Crystal record: SnSiGe4C2 (Pm)

This crystal was modelled from SnSi5C2 (Pmm2; itself made from Si by substitution) by replacing 80% of the Si by Ge in an ordered pattern.

Method
The geometry is from r2SCAN (VASP, 520 eV cutoff) under symmetry constraints. Single-point runs followed with the hybrid HSE06 (VASP). Values from PBEsol (VASP) follow a separate relaxation.

Computing times, on virtual CPUs of a shared Intel Xeon server
Method | k-points | One run
r2SCAN (VASP) | 15×5×8 | not given
r2SCAN (GPAW) | 15×5×8 | 3.5 min on 8 CPUs
PBEsol (VASP) | 15×5×8 | not given
HSE06 (VASP) | 12×4×6 | not given
One run is the wall time to compute the 8-atom cell from scratch, at fixed geometry with those k-points, plus any analysis of its bands, orbitals and charges, which differs between methods. HSE06 (VASP) takes its exact exchange from every second k-point along each axis.

A machine-learned potential finds that this structure, once disturbed, distorts and gains at least 59 meV per atom. In a related crystal, the density of states within 0.4 eV of E_F still moved on a denser k-mesh. The formation energy's elemental references include diamond-cubic C. HSE06 tends to make a metal's bands too wide and its moments too large, so a GGA is often nearer to measurement. The density of states is a broadened average over interpolated bands, and can be 20% or more from the value at the Fermi level itself.

Structure
data_SnSiGe4C2
_symmetry_space_group_name_H-M 'Pm'
_symmetry_Int_Tables_number 6
_cell_length_a 5.521
_cell_length_b 2.733
_cell_length_c 8.848
_cell_angle_alpha 90
_cell_angle_beta 92.12
_cell_angle_gamma 90
loop_
_atom_site_label
_atom_site_fract_x
_atom_site_fract_y
_atom_site_fract_z
C1 0.5489 0 0.9848
C2 0.6938 0.5 0.9923
Ge1 0.3473 0 0.1886
Ge2 0.3685 0 0.5291
Si1 0.3197 0 0.8145
Ge3 0.9288 0.5 0.8147
Ge4 0.9288 0.5 0.1801
Sn1 0.8642 0.5 0.4958

Properties
Formation energy (eV/atom): r2SCAN gives 0.570, PBEsol gives 0.447
Volume per atom (Å³): r2SCAN gives 16.68, PBEsol gives 16.39
Density of states within 0.4 eV of E_F (states/eV per atom): r2SCAN gives 0.26, HSE06 gives 0.21, PBEsol gives 0.29

It has no band gap in r2SCAN. It has none in HSE06 either.

Stability
At 0 K, the machine-learned potential PET-OMat-S finds it unstable, with imaginary vibration at the zone centre (down to 29i cm⁻¹). In r2SCAN it is unstable against its elements.